Relaxed structures: Pb3SeO5

In Pb3SeO5, one Se atom in 4 was replaced by In, Sb or Te. All runs used one cell of 36 atoms, in which the atoms and the lattice relaxed.

Pb3SeO5 (Cmc21), relaxed in r2SCAN+rVV10:
{"group": "Cmc2_1", "cell": {"a": 10.523, "b": 10.636, "c": 5.728}, "sites": [["O", "4a", 0, 0.2197, 0.5385], ["O", "8b", 0.1283, 0.4308, 0.5985], ["O", "8b", 0.1341, 0.0026, 0.7682], ["Pb", "4a", 0, 0.1182, 0.0045], ["Pb", "8b", 0.2469, 0.1146, 0.5053], ["Se", "4a", 0, 0.3721, 0.4505]]}

Pb3SeO5 (Cmc21), relaxed in rVV10:
{"group": "Cmc2_1", "cell": {"a": 10.792, "b": 10.727, "c": 5.845}, "sites": [["O", "4a", 0, 0.2202, 0.5358], ["O", "8b", 0.1283, 0.4327, 0.6057], ["O", "8b", 0.1336, 0.0027, 0.7652], ["Pb", "4a", 0, 0.1192, 0.0009], ["Pb", "8b", 0.2458, 0.1156, 0.502], ["Se", "4a", 0, 0.3754, 0.4548]]}

In substituting for Se in Pb3SeO5 (Cmc21), 1 in 4, spin-polarized, relaxed in r2SCAN+rVV10:
36
Lattice="5.4403 -5.342 5.7892 5.4403 5.1152 5.5732 -5.4403 5.1152 5.5732" pbc="T T T"
Pb 0 1.199 2.784
Pb 2.517 -1.341 2.866
O 1.417 0.023 4.185
O 4.08 -0.661 5.001
Se 5.44 -1.318 5.821
Pb 2.56 1.16 5.754
In 0 4.192 6.043
O 0 2.184 6.417
O -4.038 5.073 6.921
O 4.038 5.073 6.921
O 1.47 -0.236 7.055
O -1.251 5.398 7.606
O 1.251 5.398 7.606
O 4.079 0.534 7.924
O 6.802 0.534 7.924
O 5.44 2.755 8.248
Pb 0 0.985 8.408
Pb 2.923 3.774 8.44
Se 0 6.198 8.522
Pb 2.824 -1.368 8.646
Pb 8.056 -1.368 8.646
Se 5.44 1.134 8.775
O 1.376 -0.15 9.812
O 4.023 5.138 9.758
O 1.36 4.454 10.574
O 3.802 -0.785 10.683
O 7.079 -0.785 10.683
O 0 2.192 10.849
Pb 0 9.008 11.072
Pb 2.622 0.993 11.322
Pb 8.258 0.993 11.322
Pb 5.44 3.737 11.287
Pb 2.88 6.275 11.327
O 3.971 4.879 12.628
O 5.44 2.408 13.708
O 4.064 4.965 15.385

In substituting for Se in Pb3SeO5 (Cmc21), 1 in 4, spin-polarized, relaxed in rVV10:
36
Lattice="5.572 -5.3707 5.9289 5.572 5.1417 5.7067 -5.572 5.1417 5.7067" pbc="T T T"
Pb 0 1.226 2.86
Pb 2.59 -1.333 2.975
O 1.443 0.058 4.308
O 4.179 -0.591 5.061
Se 5.572 -1.26 5.901
Pb 2.589 1.206 5.931
In 0 4.208 6.156
O 0 2.187 6.602
O -4.135 5.096 7.107
O 4.135 5.096 7.107
O 1.511 -0.267 7.24
O -1.283 5.418 7.753
O 1.283 5.418 7.753
O 4.178 0.505 8.068
O 6.966 0.505 8.068
O 5.572 2.764 8.478
Pb 0 0.964 8.653
Pb 2.982 3.809 8.682
Se 0 6.217 8.709
Pb 2.875 -1.409 8.845
Pb 8.269 -1.409 8.845
Se 5.572 1.092 8.96
O 4.129 5.2 10.015
O 1.41 -0.196 10.08
O 1.393 4.551 10.768
O 3.91 -0.796 10.91
O 7.234 -0.796 10.91
O 0 2.237 11.061
Pb 0 9.015 11.393
Pb 2.681 0.988 11.603
Pb 8.463 0.988 11.603
Pb 5.572 3.749 11.559
Pb 2.983 6.347 11.637
O 4.061 4.875 12.947
O 5.572 2.442 14.054
O 4.162 4.946 15.786

Sb substituting for Se in Pb3SeO5 (Cmc21), 1 in 4, spin-polarized, relaxed in r2SCAN+rVV10:
36
Lattice="5.3286 -5.3673 5.7548 5.3286 5.2927 5.6834 -5.3286 5.2927 5.6834" pbc="T T T"
Pb 2.573 -1.274 2.816
Pb 0 1.227 2.882
O 1.423 -0.038 4.189
O 3.975 -0.764 5.121
O -1.515 4.669 5.096
O 1.515 4.669 5.096
O 0 2.148 5.486
Pb 2.598 1.161 5.69
Se 5.329 -1.37 5.98
Sb 0 3.976 6.017
O -3.919 5.27 7.025
O 3.919 5.27 7.025
O 1.433 -0.085 7.07
O -1.328 5.924 7.93
O 1.328 5.924 7.93
O 3.972 0.683 8.01
O 6.685 0.683 8.01
O 5.329 2.924 8.323
Pb 2.756 4.019 8.499
Pb 2.646 -1.236 8.607
Pb 8.011 -1.236 8.607
Pb 0 1.229 8.554
Se 5.329 1.309 8.849
Se 0 6.591 8.791
O 1.39 0.017 9.901
O 3.906 5.255 9.872
O 1.354 4.528 10.804
O 0 2.292 11.195
Pb 0 9.362 11.323
Pb 2.579 1.193 11.43
Pb 8.078 1.193 11.43
Pb 5.329 3.981 11.432
Pb 2.731 6.453 11.373
O 3.895 5.207 12.754
O 5.329 2.833 14.026
O 3.938 5.309 15.584

Sb substituting for Se in Pb3SeO5 (Cmc21), 1 in 4, spin-polarized, relaxed in rVV10:
36
Lattice="5.4496 -5.42 5.8345 5.4496 5.3985 5.8123 -5.4496 5.3985 5.8123" pbc="T T T"
Pb 2.672 -1.298 2.883
Pb 0 1.183 3.008
O 1.459 -0.088 4.294
O 4.063 -0.747 5.184
O 0 2.262 5.278
Pb 2.67 1.185 5.79
Se 5.45 -1.354 6.074
Sb 0 4.036 6.108
O 1.454 -0.027 7.22
O -3.999 5.375 7.208
O 3.999 5.375 7.208
O 4.062 0.724 8.092
O 6.837 0.724 8.092
O -1.374 6.071 8.106
O 1.374 6.071 8.106
O 5.45 3.006 8.47
Pb 2.778 4.101 8.695
Pb 2.726 -1.2 8.81
Pb 8.173 -1.2 8.81
Pb 0 1.293 8.751
Se 5.45 1.351 8.97
Se 0 6.718 8.994
O 1.423 0.078 10.113
O 3.99 5.311 10.106
O 3.925 -0.591 11.001
O 6.974 -0.591 11.001
O 1.386 4.652 10.996
O 0 2.381 11.426
Pb 2.78 6.583 11.602
Pb 0 9.563 11.606
Pb 2.666 1.272 11.674
Pb 8.234 1.272 11.674
Pb 5.45 4.071 11.738
O 3.996 5.372 13.033
O 5.45 2.958 14.351
O 4.027 5.476 15.926

Te substituting for Se in Pb3SeO5 (Cmc21), 1 in 4, relaxed in r2SCAN+rVV10:
36
Lattice="5.3024 -5.3562 5.7412 5.3024 5.3384 5.7243 -5.3024 5.3384 5.7243" pbc="T T T"
Pb 2.577 -1.235 2.83
Pb 0 1.258 2.878
O 1.415 -0.004 4.197
O -1.443 4.677 5.137
O 1.443 4.677 5.137
O 3.95 -0.749 5.15
O 0 2.251 5.442
Pb 2.609 1.181 5.701
Se 5.302 -1.369 6.001
Te 0 3.988 6.116
O 1.427 -0.059 7.071
O -3.891 5.314 7.056
O 3.891 5.314 7.056
O 3.949 0.725 8.031
O 6.656 0.725 8.031
O -1.348 6.06 8.014
O 1.348 6.06 8.014
O 5.302 2.973 8.354
Pb 2.633 -1.217 8.606
Pb 0 1.236 8.572
Pb 2.726 4.104 8.555
Se 5.302 1.356 8.872
Se 0 6.698 8.864
O 1.397 0.035 9.923
O 3.887 5.335 9.921
O 1.353 4.589 10.875
O 0 2.347 11.228
Pb 2.572 1.234 11.438
Pb 8.033 1.234 11.438
Pb 2.693 6.519 11.425
Pb 0 9.429 11.42
Pb 5.302 4.05 11.471
O 3.875 5.28 12.795
O 5.302 2.958 14.099
Pb 2.67 4.121 14.331
O 3.905 5.373 15.647

Te substituting for Se in Pb3SeO5 (Cmc21), 1 in 4, relaxed in rVV10:
36
Lattice="5.4375 -5.3973 5.8562 5.4375 5.3846 5.8438 -5.4375 5.3846 5.8438" pbc="T T T"
Pb 2.636 -1.257 2.907
Pb 0 1.275 2.96
O 1.447 -0.007 4.302
O 4.051 -0.732 5.211
O -1.474 4.744 5.209
O 1.474 4.744 5.209
O 0 2.278 5.561
Pb 2.663 1.204 5.834
Se 5.438 -1.339 6.097
Te 0 4.061 6.218
O 1.458 -0.056 7.233
O -3.993 5.357 7.221
O 3.993 5.357 7.221
O 4.05 0.711 8.146
O 6.825 0.711 8.146
O -1.38 6.091 8.14
O 1.38 6.091 8.14
O 5.438 2.996 8.538
Pb 2.685 -1.233 8.8
Pb 0 1.262 8.769
Pb 2.802 4.128 8.75
Se 5.438 1.332 9.023
Se 0 6.72 9.029
O 1.429 0.042 10.145
O 3.991 5.377 10.146
O 1.386 4.653 11.055
O 0 2.376 11.475
Pb 2.622 1.264 11.692
Pb 8.253 1.264 11.692
Pb 5.438 4.077 11.728
Pb 2.774 6.589 11.678
Pb 0 9.499 11.684
O 3.979 5.329 13.077
O 5.438 2.986 14.409
Pb 2.752 4.151 14.644
O 4.009 5.427 15.989
